Crystal record: SrN6 (P21/m)

This crystal was modelled from BaN6 (P21/m) by replacing Ba by Sr.

Structure relaxed by PBEsol in the program VASP. Also run on that structure: the hybrid HSE06 (VASP). Relaxed separately: the machine-learned potential PET-OMat-S.

Computing times, on virtual CPUs of a shared Intel Xeon server
Method | k-points | One run
PBEsol (VASP) | 5×6×3 | 2.8 min on 1 CPU
r2SCAN (VASP) | 5×6×3 | 3.8 min on 2 CPUs
SOGGA11-X (VASP) | 3×3×2 | 2.8 min on 8 CPUs
HSE06 (VASP) | 3×3×2 | 2.2 min on 8 CPUs
HSE06+BSE (VASP) | 5×6×3 | 25 min on 16 CPUs
PET-OMat-S | n/a | under 1 s on 1 CPU
One run is the wall time to compute the 14-atom cell from scratch, at fixed geometry with those k-points, plus any analysis of its bands, orbitals and charges, which differs between methods. The time of a method with +BSE in its name includes its semilocal bands and screening, but not the run whose gap it borrows.

The crystal is monoclinic (P21/m). Its primitive cell in extended XYZ format, in Å:
14
Lattice="5.2896 0 0.0372 0 4.0112 0 -1.4974 0 9.2358" pbc="T T T"
N -0.675 3.008 8.343
N 4.467 1.003 0.93
N 0.504 3.008 8.225
N 3.288 1.003 1.048
N 1.673 3.008 8.127
N 2.12 1.003 1.146
N 3.287 3.008 3.099
N 0.505 1.003 6.174
N 3.254 3.008 4.278
N 0.538 1.003 4.995
N 3.215 3.008 5.464
N 0.577 1.003 3.809
Sr 0.585 3.008 2.017
Sr 3.207 1.003 7.256

Property | PBEsol | HSE06 | PET-OMat-S
Band gap (eV) | 3.85 | 5.16 | n/a
Formation energy (eV/atom) | −0.293 | n/a | −0.271
Volume per atom (Å³) | 14.01 | n/a | 14.86
Mean static permittivity | 7.6 | n/a | n/a
Bulk modulus (GPa) | 45 | n/a | 37

In PBEsol the gap is direct; the valence edge is mainly N p; the conduction edge is mainly N p and Sr d. SOGGA11-X typically makes a semiconductor's gap 1.6 eV too wide. The hybrid SOGGA11-X in the program VASP disagrees on the band gap, giving 6.99 eV. Local-orbital PBEsol+D3 in the program SIESTA disagrees on the formation energy, giving −0.446 eV/atom. Excitons were added by the Bethe-Salpeter equation (HSE06+BSE, in VASP), on PBEsol bands moved rigidly to the gap of HSE06. In tests, such excitons' binding energies lay up to 35% above those of published calculations. The ions are held still. In a polar crystal their screening weakens the real binding, at times severalfold if it is well under 1 eV. The equation's k-mesh and limited bands can put its refractive index 5% off, or 10% near the absorption edge. HSE06's gap is often 1 to 3 eV too narrow in a wide-gap crystal, and about 1 eV in a thin film, which puts the excitons too low by as much, and an index up to 15% too high. In HSE06+BSE, the lowest direct exciton's binding energy is 2.48 eV and the mean refractive index at 589 nm is 1.83. The binding energy counts from the smallest direct gap, and that exciton is dark or weak.

A sample of this composition has been made, with a cell that fits Fddd (Reckeweg et al., 2003).

At 0 K, PBEsol finds no imaginary vibration at the zone centre.